Relaxed structures: Sc2Al

The outermost plane of Sc on both faces of a (10-10) film of Sc2Al was replaced by Li, Mg or Zr. The film has 18 atoms in its cell. They relaxed, at the in-plane lattice that an earlier step gave it.

A (10-10) film of Sc2Al, about 13 Å thick, relaxed in PBEsol (Quantum ESPRESSO):
18
Lattice="4.8492 0 0 0 6.0851 0 0 0 24.1987" pbc="T T F"
Sc 0 4.564 6.469
Al 0 1.521 6.616
Sc 2.425 0.023 7.878
Sc 2.425 3.02 7.878
Sc 0 1.521 9.314
Al 0 4.564 9.286
Al 2.425 1.521 10.725
Sc 2.425 4.564 10.67
Sc 0 0 12.099
Sc 0 3.043 12.099
Sc 2.425 1.521 13.529
Al 2.425 4.564 13.474
Al 0 1.521 14.912
Sc 0 4.564 14.884
Sc 2.425 3.066 16.321
Sc 2.425 6.062 16.321
Al 0 4.564 17.582
Sc 0 1.521 17.73

A (10-10) film of Sc2Al, about 13 Å thick, with Li for the outermost Sc, relaxed in PBEsol (Quantum ESPRESSO):
18
Lattice="4.8492 0 0 0 6.0851 0 0 0 24.2728" pbc="T T F"
Li 0 4.564 6.324
Al 0 1.521 6.751
Sc 2.425 0.058 8.019
Sc 2.425 2.985 8.019
Al 0 4.564 9.224
Sc 0 1.521 9.413
Sc 2.425 4.564 10.694
Al 2.425 1.521 10.785
Sc 0 0 12.136
Sc 0 3.043 12.136
Al 2.425 4.564 13.488
Sc 2.425 1.521 13.578
Sc 0 4.564 14.86
Al 0 1.521 15.049
Sc 2.425 3.1 16.254
Sc 2.425 6.028 16.254
Al 0 4.564 17.522
Li 0 1.521 17.949

A (10-10) film of Sc2Al, about 13 Å thick, with Mg for the outermost Sc, relaxed in PBEsol (Quantum ESPRESSO):
18
Lattice="4.8492 0 0 0 6.0851 0 0 0 24.2728" pbc="T T F"
Mg 0 4.564 6.36
Al 0 1.521 6.698
Sc 2.425 0.039 7.923
Sc 2.425 3.004 7.923
Al 0 4.564 9.284
Sc 0 1.521 9.391
Sc 2.425 4.564 10.688
Al 2.425 1.521 10.783
Sc 0 0 12.136
Sc 0 3.043 12.136
Al 2.425 4.564 13.49
Sc 2.425 1.521 13.585
Sc 0 4.564 14.882
Al 0 1.521 14.989
Sc 2.425 3.081 16.35
Sc 2.425 6.047 16.35
Al 0 4.564 17.575
Mg 0 1.521 17.913

A (10-10) film of Sc2Al, about 13 Å thick, with Zr for the outermost Sc, relaxed in PBEsol (Quantum ESPRESSO):
18
Lattice="4.8492 0 0 0 6.0851 0 0 0 24.2728" pbc="T T F"
Al 0 1.521 6.59
Zr 0 4.564 6.686
Sc 2.425 0.006 7.844
Sc 2.425 3.036 7.844
Sc 0 1.521 9.318
Al 0 4.564 9.411
Al 2.425 1.521 10.745
Sc 2.425 4.564 10.722
Sc 0 0 12.136
Sc 0 3.043 12.136
Al 2.425 4.564 13.527
Sc 2.425 1.521 13.551
Al 0 1.521 14.862
Sc 0 4.564 14.955
Sc 2.425 3.049 16.429
Sc 2.425 6.079 16.429
Zr 0 1.521 17.587
Al 0 4.564 17.683
